Computed properties of CdCu3S3Se (Pmm2)

This crystal was derived from CdZn3S3Se (Pmm2; itself made from ZnS by substitution) by replacing Zn by Cu.

How was it computed?
Structure relaxed by r2SCAN in the program VASP. Also run on that structure: the hybrid HSE06 (VASP). Relaxed separately: PBEsol (GPAW) and the machine-learned potential PET-OMAD-S.

Computing times, on virtual CPUs of a shared AMD EPYC server
Method | k-points | One run
r2SCAN (VASP) | 10×10×4 | not given
r2SCAN (GPAW) | 10×10×4 | 6.2 min on 8 CPUs
PBEsol (GPAW) | 10×10×4 | 2.7 min on 8 CPUs
TASK (VASP) | 10×10×4 | not given
HSE06 (VASP) | 10×10×4 | not given
PET-OMAD-S | n/a | under 1 s on 1 CPU
One run is the wall time to compute the 8-atom cell from scratch, at fixed geometry with those k-points, plus any analysis of its bands, orbitals and charges, which differs between methods. HSE06 (VASP) takes its exact exchange from every second k-point along each axis.

The formation energy's elemental references include the S8 molecule. HSE06 tends to make a metal's bands too wide and its moments too large, so a GGA is often nearer to measurement. The density of states is a broadened average over interpolated bands, and can be 20% or more from the value at the Fermi level itself.

What does the calculation predict?
Method | Formation energy (eV/atom) | Volume per atom (Å³) | Bulk modulus (GPa) | Density of states at E_F (states/eV per atom)
r2SCAN | −0.349 | 19.80 | n/a | 0.73
HSE06 | n/a | n/a | n/a | 0.52
PBEsol | −0.263 | 19.40 | n/a | 0.71
PET-OMAD-S | −0.262 | 19.29 | 80 | n/a

It has no band gap in r2SCAN, and the states at the Fermi level are mainly Cu d and S p. It has none in HSE06 either.

What is known of its stability?
At 0 K, PET-OMAD-S finds no imaginary vibration in a supercell of 32 atoms.

Where are the atoms?
{"space_group": "Pmm2 (No. 25)", "abc_angstrom": [3.826, 3.844, 10.767], "angles": [90, 90, 90], "sites": [["S", "1c", 0.5, 0, 0.3789], ["S", "1b", 0, 0.5, 0.1553], ["S", "1c", 0.5, 0, 0.8517], ["Cu", "1d", 0.5, 0.5, 0.7448], ["Cu", "1a", 0, 0, 0.4851], ["Cu", "1d", 0.5, 0.5, 0.2659], ["Se", "1b", 0, 0.5, 0.6138], ["Cd", "1a", 0, 0, 0.0044]]}